Relaxed structures: CuBi

In CuBi, one Bi atom in 16 was replaced by Mg, Si or Sb. All runs used one cell of 32 atoms, in which the atoms and the lattice relaxed.

Mg substituting for Bi in CuBi (P63/mmc), 1 in 16, relaxed in PBEsol (VASP):
{"group": "P-6m2", "cell": {"a": 8.666, "c": 10.119}, "sites": [["Bi", "1b", 0, 0, 0.5], ["Bi", "2h", "1/3", "2/3", 0.2505], ["Bi", "3j", 0.5005, 0.001, 0], ["Bi", "3k", 0.501, 0.0021, 0.5], ["Bi", "6n", 0.3267, 0.1633, 0.2442], ["Cu", "2i", "2/3", "1/3", 0.1255], ["Cu", "2i", "2/3", "1/3", 0.3736], ["Cu", "6n", 0.1662, 0.3325, 0.1234], ["Cu", "6n", 0.1675, 0.335, 0.3751], ["Mg", "1a", 0, 0, 0]]}

Si substituting for Bi in CuBi (P63/mmc), 1 in 16, relaxed in PBEsol (VASP):
{"group": "P-6m2", "cell": {"a": 8.607, "c": 10.167}, "sites": [["Bi", "1b", 0, 0, 0.5], ["Bi", "2h", "1/3", "2/3", 0.2418], ["Bi", "3j", 0.0036, 0.5018, 0], ["Bi", "3k", 0.0043, 0.5021, 0.5], ["Bi", "6n", 0.3347, 0.1673, 0.2501], ["Cu", "2i", "2/3", "1/3", 0.124], ["Cu", "2i", "2/3", "1/3", 0.3764], ["Cu", "6n", 0.1498, 0.2997, 0.119], ["Cu", "6n", 0.167, 0.334, 0.3723], ["Si", "1a", 0, 0, 0]]}

Sb substituting for Bi in CuBi (P63/mmc), 1 in 16, relaxed in PBEsol (VASP):
{"group": "P-6m2", "cell": {"a": 8.673, "c": 10.16}, "sites": [["Bi", "1b", 0, 0, 0.5], ["Bi", "2h", "1/3", "2/3", 0.2465], ["Bi", "3j", 0.0008, 0.5004, 0], ["Bi", "3k", 0.0014, 0.5007, 0.5], ["Bi", "6n", 0.3344, 0.1672, 0.2507], ["Cu", "2i", "2/3", "1/3", 0.1248], ["Cu", "2i", "2/3", "1/3", 0.3755], ["Cu", "6n", 0.1617, 0.3234, 0.1233], ["Cu", "6n", 0.1667, 0.3335, 0.3742], ["Sb", "1a", 0, 0, 0]]}
